Trigonal VMoSiC3 from first principles

VMoSiC3 was built from TiMoSiC3 (P3m1; itself made from SiC by substitution) by replacing Ti by V.

VASP relaxed the cell in r2SCAN, with PBE PAW potentials (C, Si, V_sv, Mo_sv), a 520 eV cutoff, Gaussian smearing of 0.1 eV. That geometry also served for PBEsol+SOC (VASP). A copy was also relaxed with PBEsol (VASP).

Computing times, on virtual CPUs of a shared Intel Xeon server
Method | k-points | One run
r2SCAN (VASP) | 11×11×2 | not given
r2SCAN (GPAW) | 11×11×2 | 5.6 min on 8 CPUs
PBEsol (VASP) | 11×11×2 | not given
PBEsol+SOC (VASP) | 11×11×2 | not given
mBEEF (VASP) | 11×11×2 | not given
SCAN (VASP) | 11×11×2 | not given
One run is the wall time to compute the 12-atom cell from scratch, at fixed geometry with those k-points, plus any analysis of its bands, orbitals and charges, which differs between methods.

r2SCAN tends to overstate a metal's moments. The formation energy's elemental references include diamond-cubic C. The density of states is a broadened average over interpolated bands, and can be 20% or more from the value at the Fermi level itself. The spins were started parallel, and another order may lie lower.

The crystal is trigonal (P3m1). Its primitive cell in POSCAR format:
VMoSiC3
1.0
3.1432 0 0
-1.5716 2.7221 0
0 0 16.15
C Si V Mo
6 2 2 2
Direct
0 0 0.8795
0 0 0.3772
0.3333 0.6667 0.7123
0.6667 0.3333 0.1953
0.6667 0.3333 0.5599
0.3333 0.6667 0.0308
0.6667 0.3333 0.677
0 0 0.9985
0.3333 0.6667 0.8366
0.3333 0.6667 0.1585
0.6667 0.3333 0.3227
0 0 0.498

Formation energy (eV/atom): r2SCAN gives 0.098, PBEsol gives 0.213
Spin moment per atom (μB): r2SCAN gives 0.07, PBEsol gives 0.02, PBEsol+SOC gives 0.04
Volume per atom (Å³): r2SCAN gives 11.52, PBEsol gives 11.35
Density of states within 0.4 eV of E_F (states/eV per atom): r2SCAN gives 0.52, PBEsol gives 0.59, PBEsol+SOC gives 0.61

It has no band gap in r2SCAN, and the states at the Fermi level are mainly V d and Mo d. The hybrid HSE06 in the program VASP has no result, as it failed a test of convergence.

At 0 K, the machine-learned potential PET-OMat-S finds no imaginary vibration in a supercell of 48 atoms. In r2SCAN it is unstable against its elements.